Tetragonal Fe2Pt2NiAuCu2 from first principles

This crystal was built from FePtPdCu (I-4m2) by replacing Pd by Au, then making a 1 + 1 superlattice of Au and Ni (001) planes.

Method
We optimised the atoms and lattice with plane-wave r2SCAN in VASP, keeping the symmetry. We then ran PBEsol+SOC (VASP) on the result. For comparison we relaxed it with PBEsol (VASP) and the machine-learned potential SevenNet-l3i5.

Computing times, on virtual CPUs of a shared Intel Xeon server
Method | k-points | One run
r2SCAN (VASP) | 10×10×5 | not given
r2SCAN (GPAW) | 10×10×5 | 10 min on 8 CPUs
PBEsol (VASP) | 10×10×5 | not given
PBEsol+SOC (VASP) | 10×10×5 | not given
r2SCAN+rVV10 (VASP) | 10×10×5 | not given
MS1 (VASP) | 10×10×5 | not given
SevenNet-l3i5 | n/a | 1.1 s on 1 CPU
PBEsol+DMFT (w2dynamics) | 10×10×6 | not given
One run is the wall time to compute the 8-atom cell from scratch, at fixed geometry with those k-points, plus any analysis of its bands, orbitals and charges, which differs between methods. DMFT's k-points and times are for primitive cells, which can have fewer atoms, and one run covers its bands and all the iterations of its loop.

The density of states is a broadened average over interpolated bands, and can be 20% or more from the value at the Fermi level itself. The spins were started parallel, and another order may lie lower.

Structure
The crystal is tetragonal, P-4m2 (No. 115), with a = 3.864 Å, c = 7.171 Å. Its sites are Fe 2g (0, 1/2, 0.235); Cu 2g (1/2, 0, 0.240); Ni 1a (0, 0, 0); Au 1c (1/2, 1/2, 1/2); Pt 1b (1/2, 1/2, 0), 1d (0, 0, 1/2).

Stability
At 0 K, SevenNet-l3i5 finds no imaginary vibration in a supercell of 32 atoms.

Properties
Property | Method and value
Formation energy (eV/atom) | r2SCAN gives −0.167, PBEsol gives −0.083, SevenNet-l3i5 gives −0.133
Spin moment per atom (μB) | r2SCAN gives 0.99, PBEsol gives 0.94, PBEsol+SOC gives 0.94
Volume per atom (Å³) | r2SCAN gives 13.38, PBEsol gives 13.04, SevenNet-l3i5 gives 13.70
Bulk modulus (GPa) | SevenNet-l3i5 gives 163
Density of states within 0.4 eV of E_F (states/eV per atom) | r2SCAN gives 0.41, PBEsol gives 0.65, PBEsol+SOC gives 0.67

It has no band gap in r2SCAN. Dynamical mean-field theory (PBEsol+DMFT in w2dynamics; U = 6.6 eV and J = 0.82 eV on Fe d; U = 8.5 eV and J = 0.93 eV on Ni d) describes the paramagnet at 600 K. Such results depend on U and J. The paramagnet is a bad metal, in which d electrons of Fe scatter too strongly to form quasiparticles, so it has no mass enhancement. It has unscreened d moments of up to 2.8 μB.